Relaxed structures: Bi2P2Te3

In Bi2P2Te3, a fraction x of the Te atoms was replaced by S. Every composition used one cell of 14 atoms with 6 of these sites, and the atoms and the lattice relaxed.

Bi2P2Te3 (C2/m), relaxed in PBEsol (VASP):
{"group": "C2/m", "cell": {"a": 7.083, "b": 4.105, "c": 13.181, "beta": 100.23}, "sites": [["Bi", "4i", 0.1425, 0, 0.4256], ["P", "4i", 0.2078, 0.5, 0.1238], ["Te", "2a", 0, 0, 0], ["Te", "4i", 0.0883, 0.5, 0.7616]]}

Bi2P2S3 (C2/m), relaxed in PBEsol (VASP) (doubtful: the cells may differ in a second way, such as a distortion that only some of them made, so their differences needn't come from the stated change):
{"group": "C2/m", "cell": {"a": 5.884, "b": 3.506, "c": 14.425, "beta": 95.45}, "sites": [["Bi", "4i", 0.1768, 0, 0.4067], ["P", "4i", 0.1246, 0.5, 0.8937], ["S", "2a", 0, 0, 0], ["S", "4i", 0.2161, 0.5, 0.1974]]}
